Relaxed structures: Cs2PtH4

In Cs2PtH4, one Pt atom in 4 was replaced by Fe, Cu or Ag. All runs used one cell of 28 atoms, in which the atoms and the lattice relaxed.

Cs2PtH4 (P42/mnm), relaxed in r2SCAN (VASP):
{"group": "P4_2/mnm", "cell": {"a": 6.198, "c": 8.769}, "sites": [["Cs", "4d", 0, 0.5, 0.25], ["H", "4e", 0, 0, 0.1883], ["H", "4f", 0.1885, 0.1885, 0], ["Pt", "2a", 0, 0, 0]]}

Cs2PtH4 (P42/mnm), relaxed in PBEsol (VASP):
{"group": "P4_2/mnm", "cell": {"a": 6.099, "c": 8.628}, "sites": [["Cs", "4d", 0, 0.5, 0.25], ["H", "4e", 0, 0, 0.1915], ["H", "4f", 0.1917, 0.1917, 0], ["Pt", "2a", 0, 0, 0]]}

Fe substituting for Pt in Cs2PtH4 (P42/mnm), 1 in 4, spin-polarized, relaxed in r2SCAN (VASP):
{"group": "Immm", "cell": {"a": 8.653, "b": 8.819, "c": 17.645}, "sites": [["Cs", "16o", 0.2477, 0.2517, 0.1258], ["Fe", "2a", 0, 0, 0], ["H", "4g", 0, 0.1843, 0], ["H", "4h", 0, 0.1873, 0.5], ["H", "4i", 0, 0, 0.0919], ["H", "4i", 0, 0, 0.4064], ["H", "4j", 0, 0.5, 0.1581], ["H", "4j", 0, 0.5, 0.3452], ["H", "8m", 0.1909, 0.5, 0.2515], ["Pt", "2c", 0, 0, 0.5], ["Pt", "4j", 0, 0.5, 0.2516]]}

Fe substituting for Pt in Cs2PtH4 (P42/mnm), 1 in 4, spin-polarized, relaxed in PBEsol (VASP):
{"group": "Immm", "cell": {"a": 8.464, "b": 8.725, "c": 17.329}, "sites": [["Cs", "16o", 0.2461, 0.2531, 0.126], ["Fe", "2a", 0, 0, 0], ["H", "4g", 0, 0.1843, 0], ["H", "4h", 0, 0.1896, 0.5], ["H", "4i", 0, 0, 0.0938], ["H", "4i", 0, 0, 0.4046], ["H", "4j", 0, 0.5, 0.158], ["H", "4j", 0, 0.5, 0.3487], ["H", "8m", 0.1953, 0.5, 0.2531], ["Pt", "2c", 0, 0, 0.5], ["Pt", "4j", 0, 0.5, 0.2533]]}

Cu substituting for Pt in Cs2PtH4 (P42/mnm), 1 in 4, spin-polarized, relaxed in r2SCAN (VASP):
{"group": "Immm", "cell": {"a": 8.6, "b": 8.825, "c": 17.63}, "sites": [["Cs", "16o", 0.2455, 0.2531, 0.126], ["Cu", "2a", 0, 0, 0], ["H", "4g", 0, 0.1834, 0], ["H", "4h", 0, 0.1873, 0.5], ["H", "4i", 0, 0, 0.0914], ["H", "4i", 0, 0, 0.4063], ["H", "4j", 0, 0.5, 0.16], ["H", "4j", 0, 0.5, 0.3473], ["H", "8m", 0.1921, 0.5, 0.2533], ["Pt", "2c", 0, 0, 0.5], ["Pt", "4j", 0, 0.5, 0.2535]]}

Cu substituting for Pt in Cs2PtH4 (P42/mnm), 1 in 4, spin-polarized, relaxed in PBEsol (VASP):
{"group": "Immm", "cell": {"a": 8.452, "b": 8.692, "c": 17.32}, "sites": [["Cs", "16o", 0.2452, 0.2534, 0.126], ["Cu", "2a", 0, 0, 0], ["H", "4g", 0, 0.1856, 0], ["H", "4h", 0, 0.1903, 0.5], ["H", "4i", 0, 0, 0.0928], ["H", "4i", 0, 0, 0.4046], ["H", "4j", 0, 0.5, 0.1583], ["H", "4j", 0, 0.5, 0.3492], ["H", "8m", 0.1957, 0.5, 0.2536], ["Pt", "2c", 0, 0, 0.5], ["Pt", "4j", 0, 0.5, 0.2537]]}

Ag substituting for Pt in Cs2PtH4 (P42/mnm), 1 in 4, spin-polarized, relaxed in r2SCAN (VASP):
{"group": "Immm", "cell": {"a": 8.644, "b": 8.886, "c": 17.753}, "sites": [["Ag", "2a", 0, 0, 0], ["Cs", "16o", 0.2484, 0.2566, 0.1276], ["H", "4g", 0, 0.1991, 0], ["H", "4h", 0, 0.186, 0.5], ["H", "4i", 0, 0, 0.0993], ["H", "4i", 0, 0, 0.407], ["H", "4j", 0, 0.5, 0.1618], ["H", "4j", 0, 0.5, 0.3478], ["H", "8m", 0.1911, 0.5, 0.2546], ["Pt", "2c", 0, 0, 0.5], ["Pt", "4j", 0, 0.5, 0.2547]]}

Ag substituting for Pt in Cs2PtH4 (P42/mnm), 1 in 4, spin-polarized, relaxed in PBEsol (VASP):
{"group": "Immm", "cell": {"a": 8.498, "b": 8.754, "c": 17.451}, "sites": [["Ag", "2a", 0, 0, 0], ["Cs", "16o", 0.2483, 0.257, 0.1277], ["H", "4g", 0, 0.2006, 0], ["H", "4h", 0, 0.189, 0.5], ["H", "4i", 0, 0, 0.1003], ["H", "4i", 0, 0, 0.4053], ["H", "4j", 0, 0.5, 0.1601], ["H", "4j", 0, 0.5, 0.3496], ["H", "8m", 0.1947, 0.5, 0.2548], ["Pt", "2c", 0, 0, 0.5], ["Pt", "4j", 0, 0.5, 0.2548]]}
